Crystal record: NaHgTe (C2/m)

This crystal was derived from NaHgSe (C2/m) by replacing Se by Te.

VASP relaxed the cell in PBEsol, with PBE PAW potentials (Na_pv, Te, Hg), a 450 eV cutoff, Gaussian smearing of 0.02 eV. A copy was also relaxed with the hybrid HSE06 (VASP) and the machine-learned potential PET-MAD-S 1.6.

Computing times, on virtual CPUs of a shared Intel Xeon server
Method | k-points | One run
PBEsol (VASP) | 6×6×3 | not given
r2SCAN (GPAW) | 6×6×3 | 2.7 min on 4 CPUs
HSE06 (VASP) | 4×4×2 | not given
PET-MAD-S 1.6 | n/a | under 1 s on 1 CPU
One run is the wall time to compute the 6-atom cell from scratch, at fixed geometry with those k-points, plus any analysis of its bands, orbitals and charges, which differs between methods. Semilocal runs correct the energies, forces and stresses of HSE06 (VASP) for a coarse k-mesh, and a single run's time leaves them out.

Spin-orbit coupling is left out of the properties listed below, though the crystal holds Hg and Te. The HSE06 k-mesh is coarse, which can put its gap about 0.05 eV off.

Band gap (eV): PBEsol gives 0.79, HSE06 gives 1.76
Formation energy (eV/atom): PBEsol gives −0.429, HSE06 gives −0.576, PET-MAD-S 1.6 gives −0.608
Volume per atom (Å³): PBEsol gives 31.51, HSE06 gives 35.65, PET-MAD-S 1.6 gives 33.76
Bulk modulus (GPa): PET-MAD-S 1.6 gives 11

In PBEsol the gap is indirect; the valence edge is mainly Te p. Local-orbital PBEsol in the program SIESTA has no result, as it relaxes the parent to another structure. TM in the program VASP has no result, as its relaxation didn't settle in 14 steps.

At 0 K, PBEsol finds almost no stiffness against one strain, though r2SCAN in the program GPAW finds no imaginary vibration at the zone centre.

The crystal is monoclinic (C2/m). Its primitive cell in JSON:
{"lattice_angstrom": [[-0.2154, -2.8705, -3.9875], [-0.2154, 2.8705, -3.9875], [8.256, 0.0, -0.0655]], "species": ["Na", "Na", "Te", "Te", "Hg", "Hg"], "fractional": [[0.2741, 0.2741, 0.1426], [0.7259, 0.7259, 0.8574], [0.1089, 0.1089, 0.7875], [0.8911, 0.8911, 0.2125], [0.3722, 0.3722, 0.595], [0.6278, 0.6278, 0.405]]}